Relaxed structures: Sr2PbTiO6

A uniaxial stress strained Sr2PbTiO6 along [100]. Positive strain is tensile. Indices refer to the conventional cell of the ordered crystal (P4mm). The atoms and the rest of the lattice relaxed, so that the only stress is the imposed one.

Sr2PbTiO6 (P4mm), -0.5% uniaxial strain along [100], relaxed in PBEsol (VASP):
{"group": "Pmm2", "cell": {"a": 3.912, "b": 3.93, "c": 9.151}, "sites": [["O", "1a", 0, 0, 0.4591], ["O", "1a", 0, 0, 0.9987], ["O", "1b", 0, 0.5, 0.2367], ["O", "1b", 0, 0.5, 0.6877], ["O", "1c", 0.5, 0, 0.2357], ["O", "1c", 0.5, 0, 0.6857], ["Pb", "1a", 0, 0, 0.7692], ["Sr", "1d", 0.5, 0.5, 0.0639], ["Sr", "1d", 0.5, 0.5, 0.5071], ["Ti", "1a", 0, 0, 0.2683]]}

Sr2PbTiO6 (P4mm), +0.5% uniaxial strain along [100], relaxed in PBEsol (VASP):
{"group": "Pmm2", "cell": {"a": 3.933, "b": 3.951, "c": 9.019}, "sites": [["O", "1a", 0, 0, 0.5394], ["O", "1a", 0, 0, 0.9993], ["O", "1b", 0, 0.5, 0.3117], ["O", "1b", 0, 0.5, 0.7624], ["O", "1c", 0.5, 0, 0.3138], ["O", "1c", 0.5, 0, 0.7633], ["Pb", "1a", 0, 0, 0.2325], ["Sr", "1d", 0.5, 0.5, 0.4951], ["Sr", "1d", 0.5, 0.5, 0.9373], ["Ti", "1a", 0, 0, 0.7332]]}

Sr2PbTiO6 (P4mm), +1% uniaxial strain along [100], relaxed in PBEsol (VASP):
{"group": "Pmm2", "cell": {"a": 3.935, "b": 3.971, "c": 8.951}, "sites": [["O", "1a", 0, 0, 0.5386], ["O", "1a", 0, 0, 0.9983], ["O", "1b", 0, 0.5, 0.3102], ["O", "1b", 0, 0.5, 0.7615], ["O", "1c", 0.5, 0, 0.3144], ["O", "1c", 0.5, 0, 0.7632], ["Pb", "1a", 0, 0, 0.2335], ["Sr", "1d", 0.5, 0.5, 0.4962], ["Sr", "1d", 0.5, 0.5, 0.938], ["Ti", "1a", 0, 0, 0.734]]}

Sr2PbTiO6 (P4mm), +1% uniaxial strain along [100], other dimensions held, relaxed in PBEsol (VASP):
{"group": "Pmm2", "cell": {"a": 3.931, "b": 3.971, "c": 9.085}, "sites": [["O", "1a", 0, 0, 0.0006], ["O", "1a", 0, 0, 0.5406], ["O", "1b", 0, 0.5, 0.3108], ["O", "1b", 0, 0.5, 0.7622], ["O", "1c", 0.5, 0, 0.3151], ["O", "1c", 0.5, 0, 0.7641], ["Pb", "1a", 0, 0, 0.2323], ["Sr", "1d", 0.5, 0.5, 0.4936], ["Sr", "1d", 0.5, 0.5, 0.9359], ["Ti", "1a", 0, 0, 0.7327]]}
